Relaxed structures: Ni3Au4

In Ni3Au4, one Au atom in 20 (13-fold site) was replaced by Ga or Pd. All runs used one cell of 35 atoms, in which the atoms and the lattice relaxed.

Ga substituting for Au (13-fold site) in Ni3Au4 (I4/mmm), 1 in 20, spin-polarized, relaxed in r2SCAN:
{"group": "I4", "cell": {"a": 6.441, "c": 24.377}, "sites": [["Au", "2a", 0, 0, 0.3574], ["Au", "2a", 0, 0, 0.6316], ["Au", "2a", 0, 0, 0.7676], ["Au", "8c", 0.0997, 0.6984, 0.5446], ["Au", "8c", 0.0999, 0.7033, 0.1304], ["Au", "8c", 0.1006, 0.7005, 0.2683], ["Au", "8c", 0.1025, 0.6996, 0.855], ["Ga", "2a", 0, 0, 0.0429], ["Ni", "2a", 0, 0, 0.1999], ["Ni", "2a", 0, 0, 0.4751], ["Ni", "2a", 0, 0, 0.9226], ["Ni", "8c", 0.0968, 0.6942, 0.4263], ["Ni", "8c", 0.099, 0.7145, 0.9768], ["Ni", "8c", 0.099, 0.6977, 0.6994]]}

Ga substituting for Au (13-fold site) in Ni3Au4 (I4/mmm), 1 in 20, spin-polarized, relaxed in PBEsol:
{"group": "I4", "cell": {"a": 6.359, "c": 24.397}, "sites": [["Au", "2a", 0, 0, 0.3565], ["Au", "2a", 0, 0, 0.631], ["Au", "2a", 0, 0, 0.7683], ["Au", "8c", 0.0993, 0.6985, 0.5452], ["Au", "8c", 0.0998, 0.703, 0.1299], ["Au", "8c", 0.1005, 0.7004, 0.2689], ["Au", "8c", 0.1023, 0.6995, 0.8545], ["Ga", "2a", 0, 0, 0.043], ["Ni", "2a", 0, 0, 0.1999], ["Ni", "2a", 0, 0, 0.4755], ["Ni", "2a", 0, 0, 0.9221], ["Ni", "8c", 0.0968, 0.6948, 0.4257], ["Ni", "8c", 0.0992, 0.7134, 0.9772], ["Ni", "8c", 0.0992, 0.6982, 0.6994]]}

Pd substituting for Au (13-fold site) in Ni3Au4 (I4/mmm), 1 in 20, spin-polarized, relaxed in r2SCAN:
{"group": "I4", "cell": {"a": 6.347, "c": 25.225}, "sites": [["Au", "2a", 0, 0, 0.3559], ["Au", "2a", 0, 0, 0.6315], ["Au", "2a", 0, 0, 0.7694], ["Au", "8c", 0.0989, 0.7001, 0.2681], ["Au", "8c", 0.0994, 0.701, 0.1303], ["Au", "8c", 0.1014, 0.6998, 0.8549], ["Au", "8c", 0.1022, 0.6988, 0.5449], ["Ni", "2a", 0, 0, 0.1994], ["Ni", "2a", 0, 0, 0.4758], ["Ni", "2a", 0, 0, 0.9239], ["Ni", "8c", 0.0977, 0.6969, 0.4251], ["Ni", "8c", 0.1003, 0.7008, 0.6994], ["Ni", "8c", 0.1003, 0.7063, 0.9766], ["Pd", "2a", 0, 0, 0.0463]]}

Pd substituting for Au (13-fold site) in Ni3Au4 (I4/mmm), 1 in 20, spin-polarized, relaxed in PBEsol:
{"group": "I4", "cell": {"a": 6.295, "c": 24.915}, "sites": [["Au", "2a", 0, 0, 0.3549], ["Au", "2a", 0, 0, 0.6307], ["Au", "2a", 0, 0, 0.7686], ["Au", "8c", 0.0996, 0.7008, 0.1303], ["Au", "8c", 0.0999, 0.7001, 0.2687], ["Au", "8c", 0.1005, 0.7, 0.8544], ["Au", "8c", 0.1031, 0.699, 0.5456], ["Ni", "2a", 0, 0, 0.1995], ["Ni", "2a", 0, 0, 0.4762], ["Ni", "2a", 0, 0, 0.9242], ["Ni", "8c", 0.0991, 0.6985, 0.4246], ["Ni", "8c", 0.0997, 0.7033, 0.9767], ["Ni", "8c", 0.1, 0.6997, 0.6995], ["Pd", "2a", 0, 0, 0.0465]]}
